Relaxed structures: BiRuO3

In BiRuO3, every Ru atom was replaced by Al, Sc or V. Each began in the structure of BiRuO3, and the atoms and the lattice relaxed within its symmetry.

BiVO3 (R3m), spin-polarized, unstable to distortion according to a learned potential, relaxed in PBE:
{"group": "R3m", "cell": {"a": 5.638, "c": 7.06}, "sites": [["Bi", "3a", 0, 0, 0.5229], ["O", "9b", 0.0157, 0.5079, 0.4185], ["V", "3a", 0, 0, 0.9489]]}

BiScO3 (R3m), held on the lattice of BiRuO3, relaxed in PBE:
{"group": "R3m", "cell": {"a": 5.78, "c": 6.981}, "sites": [["Bi", "3a", 0, 0, 0.5257], ["O", "9b", 0.0264, 0.5132, 0.414], ["Sc", "3a", 0, 0, 0.9595]]}
